Relaxed structures: PbFe2ZrO6

In PbFe2ZrO6, one Pb atom in 4 was replaced by Ca or Ba. All runs used one cell of 40 atoms, in which the atoms and the lattice relaxed.

Ca substituting for Pb in PbFe2ZrO6 (R3), 1 in 4, spin-polarized, relaxed in PBE (VASP):
{"group": "R3", "cell": {"a": 10.875, "c": 14.239}, "sites": [["Ca", "3a", 0, 0, 0.529], ["Fe", "3a", 0, 0, 0.2572], ["Fe", "3a", 0, 0, 0.7518], ["Fe", "9b", 0.0029, 0.5017, 0.2578], ["Fe", "9b", 0.167, 0.3368, 0.0868], ["O", "9b", 0.0004, 0.3205, 0.9921], ["O", "9b", 0.0086, 0.7238, 0.4844], ["O", "9b", 0.0109, 0.2141, 0.4844], ["O", "9b", 0.011, 0.8488, 0.6555], ["O", "9b", 0.0506, 0.1583, 0.1506], ["O", "9b", 0.1529, 0.6677, 0.6571], ["O", "9b", 0.1682, 0.1521, 0.324], ["O", "9b", 0.1779, 0.0593, 0.8169], ["Pb", "9b", 0.1657, 0.8321, 0.8542], ["Zr", "3a", 0, 0, 0.0421], ["Zr", "9b", 0.0011, 0.5012, 0.043]]}

Ba substituting for Pb in PbFe2ZrO6 (R3), 1 in 4, spin-polarized, relaxed in PBE (VASP):
{"group": "R3", "cell": {"a": 10.937, "c": 14.35}, "sites": [["Ba", "3a", 0, 0, 0.5101], ["Fe", "3a", 0, 0, 0.2573], ["Fe", "3a", 0, 0, 0.7525], ["Fe", "9b", 0.0026, 0.5024, 0.7525], ["Fe", "9b", 0.1659, 0.831, 0.5918], ["O", "9b", 0.0026, 0.8209, 0.9919], ["O", "9b", 0.0085, 0.2362, 0.482], ["O", "9b", 0.0106, 0.7302, 0.4848], ["O", "9b", 0.0149, 0.3481, 0.6554], ["O", "9b", 0.0157, 0.8465, 0.6601], ["O", "9b", 0.0498, 0.1559, 0.1511], ["O", "9b", 0.1638, 0.1531, 0.3264], ["O", "9b", 0.1746, 0.0602, 0.8185], ["Pb", "9b", 0.0012, 0.4982, 0.5211], ["Zr", "3a", 0, 0, 0.0436], ["Zr", "9b", 0.1665, 0.3359, 0.3765]]}
